Relaxed structures: Y2PtZn3

In Y2PtZn3, one Zn atom in 24 (next to 2 Pt and 1 Zn) was replaced by Al, Cd or In. All runs used one cell of 48 atoms, in which the atoms and the lattice relaxed.

Y2PtZn3 (Pmm2), relaxed in r2SCAN:
{"group": "Pmm2", "cell": {"a": 3.598, "b": 4.389, "c": 7.593}, "sites": [["Pt", "1c", 0.5, 0, 0.3144], ["Y", "1a", 0, 0, 0.9963], ["Y", "1b", 0, 0.5, 0.4613], ["Zn", "1c", 0.5, 0, 0.6538], ["Zn", "1d", 0.5, 0.5, 0.136], ["Zn", "1d", 0.5, 0.5, 0.808]]}

Y2PtZn3 (Pmm2), relaxed in PBEsol:
{"group": "Pmm2", "cell": {"a": 3.52, "b": 4.368, "c": 7.564}, "sites": [["Pt", "1c", 0.5, 0, 0.3146], ["Y", "1a", 0, 0, 0.9964], ["Y", "1b", 0, 0.5, 0.4609], ["Zn", "1c", 0.5, 0, 0.6541], ["Zn", "1d", 0.5, 0.5, 0.1357], ["Zn", "1d", 0.5, 0.5, 0.8081]]}

Al substituting for Zn (next to 2 Pt and 1 Zn) in Y2PtZn3 (Pmm2), 1 in 24, relaxed in r2SCAN:
{"group": "Fmm2", "cell": {"a": 14.413, "b": 17.559, "c": 15.191}, "sites": [["Al", "4a", 0, 0, 0.5706], ["Pt", "8c", 0, 0.1229, 0.6556], ["Pt", "8c", 0, 0.1249, 0.1566], ["Pt", "16e", 0.2497, 0.1253, 0.6573], ["Y", "8d", 0.1251, 0, 0.2299], ["Y", "8d", 0.1261, 0, 0.7343], ["Y", "16e", 0.1251, 0.2499, 0.2308], ["Y", "16e", 0.1254, 0.1245, 0.9986], ["Y", "16e", 0.1256, 0.1263, 0.4966], ["Zn", "4a", 0, 0, 0.0678], ["Zn", "4a", 0, 0, 0.404], ["Zn", "4a", 0, 0, 0.9041], ["Zn", "8b", 0.25, 0.25, 0.0681], ["Zn", "8b", 0.25, 0.25, 0.4037], ["Zn", "8c", 0, 0.125, 0.3265], ["Zn", "8c", 0, 0.1252, 0.8259], ["Zn", "8c", 0, 0.2497, 0.9039], ["Zn", "8c", 0, 0.2497, 0.5683], ["Zn", "8d", 0.245, 0, 0.5686], ["Zn", "8d", 0.248, 0, 0.4043], ["Zn", "16e", 0.2495, 0.1251, 0.3269]]}

Al substituting for Zn (next to 2 Pt and 1 Zn) in Y2PtZn3 (Pmm2), 1 in 24, relaxed in PBEsol:
{"group": "Fmm2", "cell": {"a": 14.089, "b": 17.478, "c": 15.141}, "sites": [["Al", "4a", 0, 0, 0.5702], ["Pt", "8c", 0, 0.1232, 0.656], ["Pt", "8c", 0, 0.1249, 0.1568], ["Pt", "16e", 0.2493, 0.1253, 0.6575], ["Y", "8d", 0.1252, 0, 0.2292], ["Y", "8d", 0.126, 0, 0.7345], ["Y", "16e", 0.1251, 0.2499, 0.2304], ["Y", "16e", 0.1255, 0.1266, 0.4965], ["Y", "16e", 0.1256, 0.1243, 0.9988], ["Zn", "4a", 0, 0, 0.0676], ["Zn", "4a", 0, 0, 0.4039], ["Zn", "4a", 0, 0, 0.9043], ["Zn", "8b", 0.25, 0.25, 0.0679], ["Zn", "8b", 0.25, 0.25, 0.4038], ["Zn", "8c", 0, 0.125, 0.3266], ["Zn", "8c", 0, 0.1251, 0.8263], ["Zn", "8c", 0, 0.2496, 0.904], ["Zn", "8c", 0, 0.2499, 0.5681], ["Zn", "8d", 0.2438, 0, 0.5684], ["Zn", "8d", 0.2472, 0, 0.4045], ["Zn", "16e", 0.2492, 0.1251, 0.327]]}

Cd substituting for Zn (next to 2 Pt and 1 Zn) in Y2PtZn3 (Pmm2), 1 in 24, relaxed in r2SCAN:
{"group": "Fmm2", "cell": {"a": 14.387, "b": 17.623, "c": 15.235}, "sites": [["Cd", "4a", 0, 0, 0.5664], ["Pt", "8c", 0, 0.1241, 0.1566], ["Pt", "8c", 0, 0.1307, 0.661], ["Pt", "16e", 0.2478, 0.1248, 0.6571], ["Y", "8d", 0.1257, 0, 0.7351], ["Y", "8d", 0.1258, 0, 0.228], ["Y", "16e", 0.1252, 0.2497, 0.2307], ["Y", "16e", 0.1256, 0.1288, 0.4963], ["Y", "16e", 0.1261, 0.1238, 0.9992], ["Zn", "4a", 0, 0, 0.0675], ["Zn", "4a", 0, 0, 0.3967], ["Zn", "4a", 0, 0, 0.905], ["Zn", "8b", 0.25, 0.25, 0.0686], ["Zn", "8b", 0.25, 0.25, 0.4039], ["Zn", "8c", 0, 0.1247, 0.8286], ["Zn", "8c", 0, 0.126, 0.3258], ["Zn", "8c", 0, 0.2482, 0.0678], ["Zn", "8c", 0, 0.2492, 0.9041], ["Zn", "8d", 0.2439, 0, 0.5681], ["Zn", "8d", 0.2466, 0, 0.4043], ["Zn", "16e", 0.2493, 0.1249, 0.3267]]}

Cd substituting for Zn (next to 2 Pt and 1 Zn) in Y2PtZn3 (Pmm2), 1 in 24, relaxed in PBEsol:
{"group": "Fmm2", "cell": {"a": 14.063, "b": 17.537, "c": 15.184}, "sites": [["Cd", "4a", 0, 0, 0.5662], ["Pt", "8c", 0, 0.124, 0.1567], ["Pt", "8c", 0, 0.1303, 0.661], ["Pt", "16e", 0.2473, 0.1248, 0.6573], ["Y", "8d", 0.1253, 0, 0.735], ["Y", "8d", 0.126, 0, 0.2274], ["Y", "16e", 0.1252, 0.2496, 0.2305], ["Y", "16e", 0.1254, 0.1289, 0.4962], ["Y", "16e", 0.1262, 0.1237, 0.9994], ["Zn", "4a", 0, 0, 0.0673], ["Zn", "4a", 0, 0, 0.3968], ["Zn", "4a", 0, 0, 0.9051], ["Zn", "8b", 0.25, 0.25, 0.0684], ["Zn", "8b", 0.25, 0.25, 0.404], ["Zn", "8c", 0, 0.1247, 0.8288], ["Zn", "8c", 0, 0.126, 0.3259], ["Zn", "8c", 0, 0.2482, 0.0677], ["Zn", "8c", 0, 0.2491, 0.9042], ["Zn", "8d", 0.2431, 0, 0.5679], ["Zn", "8d", 0.2461, 0, 0.4044], ["Zn", "16e", 0.2494, 0.1249, 0.3269]]}

In substituting for Zn (next to 2 Pt and 1 Zn) in Y2PtZn3 (Pmm2), 1 in 24, relaxed in r2SCAN:
{"group": "Fmm2", "cell": {"a": 14.397, "b": 17.631, "c": 15.241}, "sites": [["In", "4a", 0, 0, 0.5669], ["Pt", "8c", 0, 0.1238, 0.1561], ["Pt", "8c", 0, 0.1302, 0.6608], ["Pt", "16e", 0.2481, 0.1251, 0.6572], ["Y", "8d", 0.126, 0, 0.2275], ["Y", "8d", 0.1261, 0, 0.7364], ["Y", "16e", 0.1251, 0.25, 0.231], ["Y", "16e", 0.1262, 0.1293, 0.4957], ["Y", "16e", 0.1265, 0.1235, 0.9995], ["Zn", "4a", 0, 0, 0.0671], ["Zn", "4a", 0, 0, 0.3957], ["Zn", "4a", 0, 0, 0.9048], ["Zn", "8b", 0.25, 0.25, 0.0687], ["Zn", "8b", 0.25, 0.25, 0.4037], ["Zn", "8c", 0, 0.1249, 0.8283], ["Zn", "8c", 0, 0.1262, 0.3255], ["Zn", "8c", 0, 0.2484, 0.0682], ["Zn", "8c", 0, 0.2491, 0.9044], ["Zn", "8d", 0.2409, 0, 0.5683], ["Zn", "8d", 0.2459, 0, 0.4042], ["Zn", "16e", 0.2488, 0.1249, 0.3267]]}

In substituting for Zn (next to 2 Pt and 1 Zn) in Y2PtZn3 (Pmm2), 1 in 24, relaxed in PBEsol:
{"group": "Fmm2", "cell": {"a": 14.065, "b": 17.551, "c": 15.191}, "sites": [["In", "4a", 0, 0, 0.5666], ["Pt", "8c", 0, 0.1239, 0.1564], ["Pt", "8c", 0, 0.1299, 0.6608], ["Pt", "16e", 0.2474, 0.1251, 0.6574], ["Y", "8d", 0.1257, 0, 0.7365], ["Y", "8d", 0.1262, 0, 0.2268], ["Y", "16e", 0.1251, 0.2498, 0.2307], ["Y", "16e", 0.1259, 0.1296, 0.4955], ["Y", "16e", 0.1265, 0.1233, 0.9998], ["Zn", "4a", 0, 0, 0.067], ["Zn", "4a", 0, 0, 0.3958], ["Zn", "4a", 0, 0, 0.9051], ["Zn", "8b", 0.25, 0.25, 0.0685], ["Zn", "8b", 0.25, 0.25, 0.4038], ["Zn", "8c", 0, 0.1248, 0.8285], ["Zn", "8c", 0, 0.1262, 0.3256], ["Zn", "8c", 0, 0.2484, 0.068], ["Zn", "8c", 0, 0.249, 0.9044], ["Zn", "8d", 0.2395, 0, 0.5681], ["Zn", "8d", 0.2449, 0, 0.4044], ["Zn", "16e", 0.2488, 0.125, 0.3268]]}
